Computed properties of Cd3Sn3Se5Te (C2/m)

This crystal was derived from Pb3Sn3Se5Te (C2/m; itself made from PbSe by substitution) by replacing Pb by Cd.

VASP relaxed the cell in r2SCAN, with PBE PAW potentials (Se, Cd, Sn_d, Te), a 500 eV cutoff, Gaussian smearing of 0.1 eV. A copy was also relaxed with PBEsol (VASP) and the machine-learned potential PET-OMAD-S.

Computing times, on virtual CPUs of a shared Intel Xeon server
Method | k-points | One run
r2SCAN (VASP) | 6×6×4 | not given
r2SCAN (GPAW) | 6×6×4 | 6.8 min on 8 CPUs
PBEsol (VASP) | 6×6×4 | not given
HSE06 (VASP) | 3×3×2 | not given
HSEsol (VASP) | 3×3×2 | not given
PET-OMAD-S | n/a | under 1 s on 1 CPU
One run is the wall time to compute the 12-atom cell from scratch, at fixed geometry with those k-points, plus any analysis of its bands, orbitals and charges, which differs between methods.

A machine-learned potential finds that this structure, once disturbed, distorts and gains at least 11 meV per atom. The density of states is a broadened average over interpolated bands, and can be 20% or more from the value at the Fermi level itself.

Monoclinic, C2/m (No. 12), with a = 13.266 Å, b = 5.901 Å, c = 8.385 Å, β = 108.9°
Se 4i (0.1666, 0, 0.340), 2d (0, 1/2, 1/2), 4i (0.1673, 0, 0.832)
Sn 4i (0.3266, 0, 0.173), 2c (0, 0, 1/2)
Te 2b (0, 1/2, 0)
Cd 2a (0, 0, 0), 4i (0.3285, 0, 0.657)

At 0 K, PET-OMAD-S finds no imaginary vibration at the zone centre.

Property | Method and value
Formation energy (eV/atom) | r2SCAN gives −0.478, PBEsol gives −0.418, PET-OMAD-S gives −0.420
Volume per atom (Å³) | r2SCAN gives 25.88, PBEsol gives 25.04, PET-OMAD-S gives 24.92
Bulk modulus (GPa) | PET-OMAD-S gives 53
Density of states within 0.4 eV of E_F (states/eV per atom) | r2SCAN gives 0.17, PBEsol gives 0.20

It has no band gap in r2SCAN.